Crystal record: InGa2TiSb4 (Pmm2)

This crystal was built from InGa2AlSb4 (Pmm2; itself made from GaSb by substitution) by replacing Al by Ti.

We optimised the atoms and lattice with plane-wave PBEsol, keeping the symmetry. For comparison we relaxed it with the machine-learned potential PET-OMat-S.

Computing times, on virtual CPUs of a shared Intel Xeon (Granite Rapids) server
Method | k-points | One run
PBEsol | 8×8×3 | 2.6 min on 6 CPUs
PET-OMat-S | n/a | under 1 s on 1 CPU
One run is the wall time to compute the 8-atom cell from scratch, at fixed geometry with those k-points, plus any analysis of its bands, orbitals and charges, which differs between methods.

In a related crystal, the density of states at E_F still moved on a denser k-mesh. The density of states is a broadened average over interpolated bands, and can be 20% or more from the value at the Fermi level itself. Bulk InGa2TiSb4 was computed with parallel spins. At its relaxed geometry under PBEsol, the lower of two antiparallel starts ends within 15 meV per magnetic atom, so the true order is left open.

The crystal is orthorhombic (Pmm2). Its primitive cell in extended XYZ format, in Å:
8
Lattice="4.3705 0 0 0 4.4175 0 0 0 12.6634" pbc="T T T"
Ti 0 0 0.086
Ga 0 0 6.222
Ga 2.185 2.209 3.208
In 2.185 2.209 9.445
Sb 0 2.209 11.22
Sb 2.185 0 7.729
Sb 0 2.209 4.73
Sb 2.185 0 1.682

Property | PBEsol | PET-OMat-S
Formation energy (eV/atom) | 0.032 | −0.018
Spin moment per atom (μB) | 0.12 | n/a
Volume per atom (Å³) | 30.56 | 32.19
Bulk modulus (GPa) | n/a | 41
Density of states at E_F (states/eV per atom) | 0.55 | n/a

It has no band gap in PBEsol, and the states at the Fermi level are mainly Ti d.

At 0 K, PET-OMat-S finds no imaginary vibration in a supercell of 32 atoms. In PBEsol it is unstable against its elements.